Relaxed structures: CoNi2Ga3

Hydrostatic pressure was applied to CoNi2Ga3. The atoms and the lattice relaxed at each pressure.

CoNi2Ga3 (P4/mmm), relaxed in AM05 (VASP):
{"group": "P4/mmm", "cell": {"a": 2.815, "c": 8.847}, "sites": [["Co", "1a", 0, 0, 0], ["Ga", "1d", 0.5, 0.5, 0.5], ["Ga", "2h", 0.5, 0.5, 0.164], ["Ni", "2g", 0, 0, 0.3303]]}

CoNi2Ga3 (P4/mmm), relaxed in r2SCAN+rVV10 (our DFT code):
{"group": "P4/mmm", "cell": {"a": 2.804, "c": 8.904}, "sites": [["Co", "1a", 0, 0, 0], ["Ga", "1d", 0.5, 0.5, 0.5], ["Ga", "2h", 0.5, 0.5, 0.1644], ["Ni", "2g", 0, 0, 0.3302]]}

CoNi2Ga3 (P4/mmm), relaxed in HSE06 (our DFT code):
{"group": "P4/mmm", "cell": {"a": 2.8, "c": 9.048}, "sites": [["Co", "1a", 0, 0, 0], ["Ga", "1d", 0.5, 0.5, 0.5], ["Ga", "2h", 0.5, 0.5, 0.164], ["Ni", "2g", 0, 0, 0.3296]]}

CoNi2Ga3 (P4/mmm), relaxed in LDA (CP2K):
{"group": "P4/mmm", "cell": {"a": 2.796, "c": 8.781}, "sites": [["Co", "1a", 0, 0, 0], ["Ga", "1d", 0.5, 0.5, 0.5], ["Ga", "2h", 0.5, 0.5, 0.1641], ["Ni", "2g", 0, 0, 0.3305]]}

CoNi2Ga3 (P4/mmm), at 2 GPa, relaxed in r2SCAN (our DFT code):
{"group": "P4/mmm", "cell": {"a": 2.804, "c": 8.9}, "sites": [["Co", "1a", 0, 0, 0], ["Ga", "1d", 0.5, 0.5, 0.5], ["Ga", "2h", 0.5, 0.5, 0.1644], ["Ni", "2g", 0, 0, 0.3302]]}

CoNi2Ga3 (P4/mmm), at 2 GPa, relaxed in PBEsol (our DFT code):
{"group": "P4/mmm", "cell": {"a": 2.803, "c": 8.866}, "sites": [["Co", "1a", 0, 0, 0], ["Ga", "1d", 0.5, 0.5, 0.5], ["Ga", "2h", 0.5, 0.5, 0.1641], ["Ni", "2g", 0, 0, 0.3304]]}

CoNi2Ga3 (P4/mmm), at 2 GPa, relaxed in AM05 (VASP):
{"group": "P4/mmm", "cell": {"a": 2.804, "c": 8.816}, "sites": [["Co", "1a", 0, 0, 0], ["Ga", "1d", 0.5, 0.5, 0.5], ["Ga", "2h", 0.5, 0.5, 0.1642], ["Ni", "2g", 0, 0, 0.3304]]}

CoNi2Ga3 (P4/mmm), at 2 GPa, relaxed in OFR2 (VASP):
{"group": "P4/mmm", "cell": {"a": 2.788, "c": 8.897}, "sites": [["Co", "1a", 0, 0, 0], ["Ga", "1d", 0.5, 0.5, 0.5], ["Ga", "2h", 0.5, 0.5, 0.1641], ["Ni", "2g", 0, 0, 0.3303]]}

CoNi2Ga3 (P4/mmm), at 2 GPa, relaxed in r2SCAN+rVV10 (our DFT code):
{"group": "P4/mmm", "cell": {"a": 2.796, "c": 8.868}, "sites": [["Co", "1a", 0, 0, 0], ["Ga", "1d", 0.5, 0.5, 0.5], ["Ga", "2h", 0.5, 0.5, 0.1645], ["Ni", "2g", 0, 0, 0.3303]]}

CoNi2Ga3 (P4/mmm), at 2 GPa, relaxed in HSE06 (our DFT code):
{"group": "P4/mmm", "cell": {"a": 2.791, "c": 9.009}, "sites": [["Co", "1a", 0, 0, 0], ["Ga", "1d", 0.5, 0.5, 0.5], ["Ga", "2h", 0.5, 0.5, 0.1641], ["Ni", "2g", 0, 0, 0.3297]]}

CoNi2Ga3 (P4/mmm), at 4 GPa, relaxed in r2SCAN (our DFT code):
{"group": "P4/mmm", "cell": {"a": 2.795, "c": 8.865}, "sites": [["Co", "1a", 0, 0, 0], ["Ga", "1d", 0.5, 0.5, 0.5], ["Ga", "2h", 0.5, 0.5, 0.1645], ["Ni", "2g", 0, 0, 0.3303]]}

CoNi2Ga3 (P4/mmm), at 4 GPa, relaxed in PBEsol (our DFT code):
{"group": "P4/mmm", "cell": {"a": 2.794, "c": 8.831}, "sites": [["Co", "1a", 0, 0, 0], ["Ga", "1d", 0.5, 0.5, 0.5], ["Ga", "2h", 0.5, 0.5, 0.1642], ["Ni", "2g", 0, 0, 0.3305]]}

CoNi2Ga3 (P4/mmm), at 4 GPa, relaxed in AM05 (VASP):
{"group": "P4/mmm", "cell": {"a": 2.796, "c": 8.782}, "sites": [["Co", "1a", 0, 0, 0], ["Ga", "1d", 0.5, 0.5, 0.5], ["Ga", "2h", 0.5, 0.5, 0.1643], ["Ni", "2g", 0, 0, 0.3305]]}

CoNi2Ga3 (P4/mmm), at 4 GPa, relaxed in OFR2 (VASP):
{"group": "P4/mmm", "cell": {"a": 2.779, "c": 8.862}, "sites": [["Co", "1a", 0, 0, 0], ["Ga", "1d", 0.5, 0.5, 0.5], ["Ga", "2h", 0.5, 0.5, 0.1642], ["Ni", "2g", 0, 0, 0.3304]]}

CoNi2Ga3 (P4/mmm), at 4 GPa, relaxed in r2SCAN+rVV10 (our DFT code):
{"group": "P4/mmm", "cell": {"a": 2.787, "c": 8.834}, "sites": [["Co", "1a", 0, 0, 0], ["Ga", "1d", 0.5, 0.5, 0.5], ["Ga", "2h", 0.5, 0.5, 0.1646], ["Ni", "2g", 0, 0, 0.3304]]}

CoNi2Ga3 (P4/mmm), at 4 GPa, relaxed in HSE06 (our DFT code):
{"group": "P4/mmm", "cell": {"a": 2.782, "c": 8.974}, "sites": [["Co", "1a", 0, 0, 0], ["Ga", "1d", 0.5, 0.5, 0.5], ["Ga", "2h", 0.5, 0.5, 0.1643], ["Ni", "2g", 0, 0, 0.3298]]}

CoNi2Ga3 (P4/mmm), at 6 GPa, relaxed in r2SCAN (our DFT code):
{"group": "P4/mmm", "cell": {"a": 2.787, "c": 8.831}, "sites": [["Co", "1a", 0, 0, 0], ["Ga", "1d", 0.5, 0.5, 0.5], ["Ga", "2h", 0.5, 0.5, 0.1646], ["Ni", "2g", 0, 0, 0.3304]]}

CoNi2Ga3 (P4/mmm), at 6 GPa, relaxed in PBEsol (our DFT code):
{"group": "P4/mmm", "cell": {"a": 2.786, "c": 8.797}, "sites": [["Co", "1a", 0, 0, 0], ["Ga", "1d", 0.5, 0.5, 0.5], ["Ga", "2h", 0.5, 0.5, 0.1643], ["Ni", "2g", 0, 0, 0.3306]]}

CoNi2Ga3 (P4/mmm), at 6 GPa, relaxed in AM05 (VASP):
{"group": "P4/mmm", "cell": {"a": 2.787, "c": 8.75}, "sites": [["Co", "1a", 0, 0, 0], ["Ga", "1d", 0.5, 0.5, 0.5], ["Ga", "2h", 0.5, 0.5, 0.1644], ["Ni", "2g", 0, 0, 0.3306]]}

CoNi2Ga3 (P4/mmm), at 6 GPa, relaxed in OFR2 (VASP):
{"group": "P4/mmm", "cell": {"a": 2.771, "c": 8.829}, "sites": [["Co", "1a", 0, 0, 0], ["Ga", "1d", 0.5, 0.5, 0.5], ["Ga", "2h", 0.5, 0.5, 0.1643], ["Ni", "2g", 0, 0, 0.3305]]}

CoNi2Ga3 (P4/mmm), at 6 GPa, relaxed in r2SCAN+rVV10 (our DFT code):
{"group": "P4/mmm", "cell": {"a": 2.779, "c": 8.801}, "sites": [["Co", "1a", 0, 0, 0], ["Ga", "1d", 0.5, 0.5, 0.5], ["Ga", "2h", 0.5, 0.5, 0.1647], ["Ni", "2g", 0, 0, 0.3304]]}

CoNi2Ga3 (P4/mmm), at 6 GPa, relaxed in HSE06 (our DFT code):
{"group": "P4/mmm", "cell": {"a": 2.773, "c": 8.94}, "sites": [["Co", "1a", 0, 0, 0], ["Ga", "1d", 0.5, 0.5, 0.5], ["Ga", "2h", 0.5, 0.5, 0.1644], ["Ni", "2g", 0, 0, 0.3299]]}

CoNi2Ga3 (P4/mmm), at 8 GPa, relaxed in r2SCAN (our DFT code):
{"group": "P4/mmm", "cell": {"a": 2.78, "c": 8.799}, "sites": [["Co", "1a", 0, 0, 0], ["Ga", "1d", 0.5, 0.5, 0.5], ["Ga", "2h", 0.5, 0.5, 0.1647], ["Ni", "2g", 0, 0, 0.3305]]}

CoNi2Ga3 (P4/mmm), at 8 GPa, relaxed in PBEsol (our DFT code):
{"group": "P4/mmm", "cell": {"a": 2.778, "c": 8.766}, "sites": [["Co", "1a", 0, 0, 0], ["Ga", "1d", 0.5, 0.5, 0.5], ["Ga", "2h", 0.5, 0.5, 0.1644], ["Ni", "2g", 0, 0, 0.3307]]}

CoNi2Ga3 (P4/mmm), at 8 GPa, relaxed in AM05 (VASP):
{"group": "P4/mmm", "cell": {"a": 2.78, "c": 8.72}, "sites": [["Co", "1a", 0, 0, 0], ["Ga", "1d", 0.5, 0.5, 0.5], ["Ga", "2h", 0.5, 0.5, 0.1645], ["Ni", "2g", 0, 0, 0.3306]]}

CoNi2Ga3 (P4/mmm), at 8 GPa, relaxed in OFR2 (VASP):
{"group": "P4/mmm", "cell": {"a": 2.763, "c": 8.798}, "sites": [["Co", "1a", 0, 0, 0], ["Ga", "1d", 0.5, 0.5, 0.5], ["Ga", "2h", 0.5, 0.5, 0.1644], ["Ni", "2g", 0, 0, 0.3306]]}

CoNi2Ga3 (P4/mmm), at 8 GPa, relaxed in r2SCAN+rVV10 (our DFT code):
{"group": "P4/mmm", "cell": {"a": 2.772, "c": 8.77}, "sites": [["Co", "1a", 0, 0, 0], ["Ga", "1d", 0.5, 0.5, 0.5], ["Ga", "2h", 0.5, 0.5, 0.1648], ["Ni", "2g", 0, 0, 0.3305]]}

CoNi2Ga3 (P4/mmm), at 8 GPa, relaxed in HSE06 (our DFT code):
{"group": "P4/mmm", "cell": {"a": 2.765, "c": 8.908}, "sites": [["Co", "1a", 0, 0, 0], ["Ga", "1d", 0.5, 0.5, 0.5], ["Ga", "2h", 0.5, 0.5, 0.1645], ["Ni", "2g", 0, 0, 0.33]]}

CoNi2Ga3 (P4/mmm), at 8 GPa, relaxed in LDA (CP2K):
{"group": "P4/mmm", "cell": {"a": 2.764, "c": 8.662}, "sites": [["Co", "1a", 0, 0, 0], ["Ga", "1d", 0.5, 0.5, 0.5], ["Ga", "2h", 0.5, 0.5, 0.1644], ["Ni", "2g", 0, 0, 0.3308]]}
